Relaxed structures: CsLi2Br3

In CsLi2Br3, a fraction x of the Br atoms was replaced by Cl. Every composition used one cell of 12 atoms with 6 of these sites, and the atoms and the lattice relaxed.

CsLi2Br3 (P-4m2), relaxed in LDA (GPAW):
{"group": "P-4m2", "cell": {"a": 4.109, "c": 9.727}, "sites": [["Br", "1d", 0, 0, 0.5], ["Br", "2f", 0.5, 0.5, 0.2097], ["Cs", "1a", 0, 0, 0], ["Li", "2g", 0, 0.5, 0.6413]]}

CsLi2Br3 (P-4m2), relaxed in MS0 (VASP):
{"group": "P-4m2", "cell": {"a": 4.234, "c": 10.031}, "sites": [["Br", "1d", 0, 0, 0.5], ["Br", "2f", 0.5, 0.5, 0.2155], ["Cs", "1a", 0, 0, 0], ["Li", "2g", 0, 0.5, 0.6401]]}

CsLi2Br3 (P-4m2), relaxed in LAK (VASP):
{"group": "P-4m2", "cell": {"a": 4.228, "c": 10.014}, "sites": [["Br", "1d", 0, 0, 0.5], ["Br", "2f", 0.5, 0.5, 0.2146], ["Cs", "1a", 0, 0, 0], ["Li", "2g", 0, 0.5, 0.6391]]}

CsLi2Br3 (P-4m2), relaxed in HISS+SOC (our DFT code):
{"group": "P-4m2", "cell": {"a": 4.233, "c": 9.967}, "sites": [["Br", "1d", 0, 0, 0.5], ["Br", "2f", 0.5, 0.5, 0.2129], ["Cs", "1a", 0, 0, 0], ["Li", "2g", 0, 0.5, 0.6391]]}

Cs2Li4Br5Cl (I-42m), relaxed in PBEsol (our DFT code):
{"group": "I-42m", "cell": {"a": 5.914, "c": 19.317}, "sites": [["Br", "2b", 0, 0, 0.5], ["Br", "8h", 0, 0.5, 0.1421], ["Cl", "2a", 0, 0, 0], ["Cs", "4e", 0, 0, 0.252], ["Li", "8i", 0.2397, 0.2397, 0.9342]]}

Cs2Li4Br5Cl (I-42m), relaxed in LDA (GPAW):
{"group": "I-42m", "cell": {"a": 5.798, "c": 18.983}, "sites": [["Br", "2b", 0, 0, 0.5], ["Br", "8h", 0, 0.5, 0.1425], ["Cl", "2a", 0, 0, 0], ["Cs", "4e", 0, 0, 0.2516], ["Li", "8i", 0.2399, 0.2399, 0.9338]]}

Cs2Li4Br5Cl (I-42m), relaxed in HISS+SOC (our DFT code):
{"group": "I-42m", "cell": {"a": 5.965, "c": 19.498}, "sites": [["Br", "2b", 0, 0, 0.5], ["Br", "8h", 0, 0.5, 0.141], ["Cl", "2a", 0, 0, 0], ["Cs", "4e", 0, 0, 0.2521], ["Li", "8i", 0.2398, 0.2398, 0.9348]]}

Cs2Li4Br3Cl3 (I222), relaxed in PBEsol (our DFT code):
{"group": "I222", "cell": {"a": 5.765, "b": 5.809, "c": 19.173}, "sites": [["Br", "2c", 0, 0, 0.5], ["Br", "4j", 0, 0.5, 0.3573], ["Cl", "2a", 0, 0, 0], ["Cl", "4j", 0, 0.5, 0.1427], ["Cs", "4i", 0, 0, 0.2526], ["Li", "8k", 0.2266, 0.2523, 0.9307]]}

Cs2Li4Br3Cl3 (I222), relaxed in r2SCAN (our DFT code):
{"group": "I222", "cell": {"a": 5.837, "b": 5.876, "c": 19.356}, "sites": [["Br", "2c", 0, 0, 0.5], ["Br", "4j", 0, 0.5, 0.3586], ["Cl", "2a", 0, 0, 0], ["Cl", "4j", 0, 0.5, 0.1409], ["Cs", "4i", 0, 0, 0.2525], ["Li", "8k", 0.2273, 0.2521, 0.9317]]}

Cs2Li4Br3Cl3 (I222), relaxed in LDA (GPAW):
{"group": "I222", "cell": {"a": 5.644, "b": 5.682, "c": 18.854}, "sites": [["Br", "2c", 0, 0, 0.5], ["Br", "4j", 0, 0.5, 0.3576], ["Cl", "2a", 0, 0, 0], ["Cl", "4j", 0, 0.5, 0.1442], ["Cs", "4i", 0, 0, 0.252], ["Li", "8k", 0.2264, 0.2527, 0.9302]]}

Cs2Li4Br3Cl3 (I222), relaxed in MS0 (VASP):
{"group": "I222", "cell": {"a": 5.837, "b": 5.885, "c": 19.236}, "sites": [["Br", "2c", 0, 0, 0.5], ["Br", "4j", 0, 0.5, 0.3602], ["Cl", "2a", 0, 0, 0], ["Cl", "4j", 0, 0.5, 0.138], ["Cs", "4i", 0, 0, 0.2532], ["Li", "8k", 0.2247, 0.2513, 0.9334]]}

Cs2Li4Br3Cl3 (I222), relaxed in LAK (VASP):
{"group": "I222", "cell": {"a": 5.824, "b": 5.853, "c": 19.338}, "sites": [["Br", "2c", 0, 0, 0.5], ["Br", "4j", 0, 0.5, 0.3594], ["Cl", "2a", 0, 0, 0], ["Cl", "4j", 0, 0.5, 0.1408], ["Cs", "4i", 0, 0, 0.2521], ["Li", "8k", 0.2274, 0.2515, 0.9312]]}

Cs2Li4Br3Cl3 (I222), relaxed in HISS+SOC (our DFT code):
{"group": "I222", "cell": {"a": 5.82, "b": 5.862, "c": 19.313}, "sites": [["Br", "2c", 0, 0, 0.5], ["Br", "4j", 0, 0.5, 0.3579], ["Cl", "2a", 0, 0, 0], ["Cl", "4j", 0, 0.5, 0.141], ["Cs", "4i", 0, 0, 0.2527], ["Li", "8k", 0.2268, 0.2521, 0.9315]]}

Cs2Li4BrCl5 (I-42m), relaxed in PBEsol (our DFT code):
{"group": "I-42m", "cell": {"a": 5.655, "c": 18.979}, "sites": [["Br", "2a", 0, 0, 0], ["Cl", "2b", 0, 0, 0.5], ["Cl", "8h", 0, 0.5, 0.1441], ["Cs", "4e", 0, 0, 0.2474], ["Li", "8i", 0.2395, 0.2395, 0.4275]]}

Cs2Li4BrCl5 (I-42m), relaxed in r2SCAN (our DFT code):
{"group": "I-42m", "cell": {"a": 5.723, "c": 19.132}, "sites": [["Br", "2a", 0, 0, 0], ["Cl", "2b", 0, 0, 0.5], ["Cl", "8h", 0, 0.5, 0.1425], ["Cs", "4e", 0, 0, 0.2476], ["Li", "8i", 0.2398, 0.2398, 0.4285]]}

Cs2Li4BrCl5 (I-42m), relaxed in LDA (GPAW):
{"group": "I-42m", "cell": {"a": 5.536, "c": 18.647}, "sites": [["Br", "2a", 0, 0, 0], ["Cl", "2b", 0, 0, 0.5], ["Cl", "8h", 0, 0.5, 0.1446], ["Cs", "4e", 0, 0, 0.2481], ["Li", "8i", 0.2396, 0.2396, 0.4271]]}

Cs2Li4BrCl5 (I-42m), relaxed in HISS+SOC (our DFT code):
{"group": "I-42m", "cell": {"a": 5.706, "c": 19.093}, "sites": [["Br", "2a", 0, 0, 0], ["Cl", "2b", 0, 0, 0.5], ["Cl", "8h", 0, 0.5, 0.143], ["Cs", "4e", 0, 0, 0.2474], ["Li", "8i", 0.2396, 0.2396, 0.4282]]}

CsLi2Cl3 (P-4m2), relaxed in LDA (GPAW):
{"group": "P-4m2", "cell": {"a": 3.904, "c": 9.1}, "sites": [["Cl", "1d", 0, 0, 0.5], ["Cl", "2f", 0.5, 0.5, 0.2161], ["Cs", "1a", 0, 0, 0], ["Li", "2g", 0, 0.5, 0.6372]]}

CsLi2Cl3 (P-4m2), relaxed in MS0 (VASP):
{"group": "P-4m2", "cell": {"a": 4.019, "c": 9.346}, "sites": [["Cl", "1d", 0, 0, 0.5], ["Cl", "2f", 0.5, 0.5, 0.2229], ["Cs", "1a", 0, 0, 0], ["Li", "2g", 0, 0.5, 0.6345]]}

CsLi2Cl3 (P-4m2), relaxed in LAK (VASP):
{"group": "P-4m2", "cell": {"a": 4.008, "c": 9.345}, "sites": [["Cl", "1d", 0, 0, 0.5], ["Cl", "2f", 0.5, 0.5, 0.2219], ["Cs", "1a", 0, 0, 0], ["Li", "2g", 0, 0.5, 0.6344]]}

CsLi2Cl3 (P-4m2), relaxed in HISS+SOC (our DFT code):
{"group": "P-4m2", "cell": {"a": 4.017, "c": 9.337}, "sites": [["Cl", "1d", 0, 0, 0.5], ["Cl", "2f", 0.5, 0.5, 0.2193], ["Cs", "1a", 0, 0, 0], ["Li", "2g", 0, 0.5, 0.635]]}
